Relaxed structures: RuCu2Al3

In RuCu2Al3, every Ru atom was replaced by Rh, Ir or Pt. Each began in the structure of RuCu2Al3, and the atoms and the lattice relaxed within its symmetry.

RuCu2Al3 (Fmm2), unstable to distortion according to a learned potential, relaxed in PBEsol (VASP):
{"group": "Fmm2", "cell": {"a": 4.643, "b": 8.356, "c": 8.378}, "sites": [["Al", "4a", 0, 0, 0.3172], ["Al", "8c", 0, 0.1594, 0.0195], ["Cu", "8b", 0.25, 0.25, 0.267], ["Ru", "4a", 0, 0, 0.6097]]}

RuCu2Al3 (Fmm2), unstable to distortion according to a learned potential, relaxed in PBE (CP2K):
{"group": "Fmm2", "cell": {"a": 4.706, "b": 8.444, "c": 8.492}, "sites": [["Al", "4a", 0, 0, 0.3142], ["Al", "8c", 0, 0.1595, 0.021], ["Cu", "8b", 0.25, 0.25, 0.2693], ["Ru", "4a", 0, 0, 0.605]]}

RhCu2Al3 (Fmm2), unstable to distortion according to a learned potential, relaxed in PBEsol (VASP):
{"group": "Fmm2", "cell": {"a": 4.644, "b": 8.374, "c": 8.421}, "sites": [["Al", "4a", 0, 0, 0.3213], ["Al", "8c", 0, 0.1617, 0.0182], ["Cu", "8b", 0.25, 0.25, 0.2657], ["Rh", "4a", 0, 0, 0.611]]}

RhCu2Al3 (Fmm2), unstable to distortion according to a learned potential, relaxed in PBE (CP2K):
{"group": "Fmm2", "cell": {"a": 4.712, "b": 8.461, "c": 8.526}, "sites": [["Al", "4a", 0, 0, 0.3198], ["Al", "8c", 0, 0.1616, 0.0191], ["Cu", "8b", 0.25, 0.25, 0.2668], ["Rh", "4a", 0, 0, 0.6084]]}

IrCu2Al3 (Fmm2), unstable to distortion according to a learned potential, relaxed in PBEsol (VASP):
{"group": "Fmm2", "cell": {"a": 4.6, "b": 8.297, "c": 8.581}, "sites": [["Al", "4a", 0, 0, 0.3236], ["Al", "8c", 0, 0.1628, 0.0187], ["Cu", "8b", 0.25, 0.25, 0.2645], ["Ir", "4a", 0, 0, 0.61]]}

IrCu2Al3 (Fmm2), unstable to distortion according to a learned potential, relaxed in PBE (CP2K):
{"group": "Fmm2", "cell": {"a": 4.654, "b": 8.349, "c": 8.715}, "sites": [["Al", "4a", 0, 0, 0.324], ["Al", "8c", 0, 0.163, 0.0196], ["Cu", "8b", 0.25, 0.25, 0.2649], ["Ir", "4a", 0, 0, 0.607]]}

PtCu2Al3 (Fmm2), unstable to distortion according to a learned potential, relaxed in PBEsol (VASP):
{"group": "Fmm2", "cell": {"a": 4.646, "b": 8.356, "c": 8.653}, "sites": [["Al", "4a", 0, 0, 0.3255], ["Al", "8c", 0, 0.1645, 0.0167], ["Cu", "8b", 0.25, 0.25, 0.2646], ["Pt", "4a", 0, 0, 0.6121]]}

PtCu2Al3 (Fmm2), unstable to distortion according to a learned potential, relaxed in PBE (CP2K):
{"group": "Fmm2", "cell": {"a": 4.705, "b": 8.441, "c": 8.782}, "sites": [["Al", "4a", 0, 0, 0.3249], ["Al", "8c", 0, 0.1647, 0.0177], ["Cu", "8b", 0.25, 0.25, 0.2653], ["Pt", "4a", 0, 0, 0.6091]]}
